Computed properties of Cs2Zn2Sb2SeS5 (Cm)

Cs2Zn2Sb2SeS5 was modelled from CsHgSbSe3 (Cmc21) by replacing 83.3% of the Se by S in an ordered pattern, then replacing Hg by Zn.

LDA: plane-wave DFT (VASP), gave the structure
HSE06@PBE: hybrid DFT (GPAW), at the LDA geometry
PET-MAD-S 1.6: machine-learned potential, relaxed for itself

Computing times, on virtual CPUs of a shared server
Method | k-points | One run
LDA (VASP) | 6×6×2 | not given
HSE06@PBE (GPAW) | 4×4×1 | 6.9 min on 4 CPUs
PET-MAD-S 1.6 | n/a | under 1 s on 1 CPU
One run is the wall time to compute the 12-atom cell from scratch, at fixed geometry with those k-points, plus any analysis of its bands, orbitals and charges, which differs between methods.

A machine-learned potential finds that this structure, once disturbed, distorts and gains at least 11 meV per atom. The formation energy's elemental references include the S8 molecule. In LDA, the valence edge lies off the points of symmetry and was only roughly located, which at times puts the hole mass 10% or more off.

Method | Band gap (eV) | Formation energy (eV/atom) | Volume per atom (Å³) | Harmonic-mean hole mass (m_e)
LDA | 0.76 | −0.807 | 26.46 | 0.83
HSE06@PBE | 1.50 | n/a | n/a | n/a
PET-MAD-S 1.6 | n/a | −0.879 | 28.95 | n/a

In LDA the gap is indirect.

At 0 K, PET-MAD-S 1.6 finds it unstable, with imaginary vibration at the zone centre (down to 66i cm⁻¹).

data_Cs2Zn2Sb2SeS5
_symmetry_space_group_name_H-M 'Cm'
_symmetry_Int_Tables_number 8
_cell_length_a 14.823
_cell_length_b 3.95
_cell_length_c 10.853
_cell_angle_alpha 90
_cell_angle_beta 92.03
_cell_angle_gamma 90
loop_
_atom_site_label
_atom_site_fract_x
_atom_site_fract_y
_atom_site_fract_z
S1 0.3955 0 0.4325
S2 0.6291 0 0.5814
S3 0.372 0 0.0684
S4 0.6078 0 0.9483
S5 0.0491 0 0.2202
Se1 0.9446 0 0.7174
Sb1 0.9896 0 0.9995
Sb2 0.0131 0 0.4961
Cs1 0.7404 0 0.2579
Cs2 0.255 0 0.7803
Zn1 0.4601 0 0.2457
Zn2 0.5437 0 0.7529